Crystal record: AgAuSn8 (C222)

AgAuSn8 was derived from PdAuSn8 (C2; itself made from AuSn4 by substitution) by replacing Pd by Ag.

The geometry is from PBEsol (our DFT code, 420 eV cutoff) under symmetry constraints. Values from the machine-learned potential MACE-MPA-0 follow a separate relaxation.

Computing times, on virtual CPUs of a shared Intel Xeon (Granite Rapids) server
Method | k-points | One run
PBEsol (our DFT code) | 6×6×5 | 3.7 min on 1 CPU
r2SCAN (VASP) | 6×6×5 | not given
MACE-MPA-0 | n/a | under 1 s on 1 CPU
One run is the wall time to compute the 10-atom cell from scratch, at fixed geometry with those k-points, plus any analysis of its bands, orbitals and charges, which differs between methods.

The density of states is a broadened average over interpolated bands, and can be 20% or more from the value at the Fermi level itself.

The crystal is orthorhombic (C222). Its primitive cell in JSON:
{"lattice_angstrom": [[3.4728, 5.712, 0.0002], [-6.6847, -0.0521, 0.0002], [0.0002, -0.0003, 6.5609]], "species": ["Ag", "Sn", "Sn", "Sn", "Sn", "Sn", "Sn", "Sn", "Sn", "Au"], "fractional": [[0.008, 0.992, 0.0], [0.5388, 0.7832, 0.8322], [0.2168, 0.4612, 0.1678], [0.0397, 0.2845, 0.6671], [0.7155, 0.9603, 0.3329], [0.9763, 0.6995, 0.6671], [0.3005, 0.0237, 0.3329], [0.4773, 0.2007, 0.8322], [0.7993, 0.5227, 0.1678], [0.508, 0.492, 0.5]]}

At 0 K, MACE-MPA-0 finds a vibration that is very soft or unstable.

Property | PBEsol | MACE-MPA-0
Formation energy (eV/atom) | −0.073 | −0.023
Volume per atom (Å³) | 24.93 | 26.32
Density of states at E_F (states/eV per atom) | 0.46 | n/a

It has no band gap in PBEsol.